Triclinic Sr5Ca3Ni4 from first principles

Sr5Ca3Ni4 was derived from Ca2Ni (C2/m) by replacing 62.5% of the Ca by Sr in an ordered pattern.

Method
r2SCAN: meta-GGA DFT (our DFT code), gave the structure
HSE06: hybrid DFT (our DFT code), at the r2SCAN geometry
PBEsol: plane-wave DFT (our DFT code), relaxed for itself

Computing times, on virtual CPUs of a shared AMD EPYC server
Method | k-points | One run
r2SCAN (our DFT code) | 5×5×5 | 4 min on 2 CPUs
r2SCAN (VASP) | 5×5×5 | not given
PBEsol (our DFT code) | 5×5×5 | 3.9 min on 1 CPU
r2SCAN (our DFT code, second run) | 5×5×5 | 3.4 min on 2 CPUs
HSE06 (our DFT code) | 5×5×5 | 7.2 min on 12 CPUs
One run is the wall time to compute the 12-atom cell from scratch, at fixed geometry with those k-points, plus any analysis of its bands, orbitals and charges, which differs between methods.

The properties listed below are for a state with no moment on Ni. HSE06 tends to make a metal's bands too wide and its moments too large, so a GGA is often nearer to measurement. The density of states is a broadened average over interpolated bands, and can be 20% or more from the value at the Fermi level itself.

Structure
Triclinic, P1 (No. 1), with a = 7.625 Å, b = 7.627 Å, c = 8.121 Å, α = 89.3°, β = 73.6°, γ = 64.8°
Sr (0.186, 0.099, 0.820), (0.690, 0.598, 0.818), (0.313, 0.396, 0.176), (0.809, 0.899, 0.175), (0.256, 0.924, 0.335)
Ca (0.762, 0.433, 0.345), (0.236, 0.565, 0.667), (0.730, 0.068, 0.667)
Ni (0.426, 0.166, 0.482), (0.927, 0.666, 0.478), (0.082, 0.344, 0.520), (0.584, 0.841, 0.519)

Properties
Property | Method and value
Formation energy (eV/atom) | r2SCAN gives −0.022, PBEsol gives −0.049
Volume per atom (Å³) | r2SCAN gives 33.88, PBEsol gives 31.64
Density of states within 0.4 eV of E_F (states/eV per atom) | r2SCAN gives 0.86, HSE06 gives 0.63, PBEsol gives 0.89

It has no band gap in r2SCAN. It has none in HSE06 either.

Stability
At 0 K, the machine-learned potential PET-OMat-S finds no imaginary vibration at the zone centre. Its r2SCAN energy of mixing from Ca2Ni and Sr2Ni in the C2/m structure is +7 meV/atom.